Relaxed structures: CdI2

Sheets with different numbers of (0001) layers were taken from layered CdI2, stacked as in the bulk. Each sheet stands free in vacuum, and its atoms and in-plane lattice relaxed.

A sheet of CdI2 (P3m1), 3 layers, relaxed in PBE+D3(BJ) (GPAW):
9
Lattice="4.238 0 0 -2.119 3.6702 0 0 0 30.0988" pbc="T T F"
I 0 2.447 6.451
Cd 0 0 8.188
I 2.119 1.223 9.922
I 0 0 13.32
Cd 0 2.447 15.052
I 2.119 1.223 16.784
I 0 0 20.178
Cd 0 2.447 21.911
I 2.119 1.223 23.649
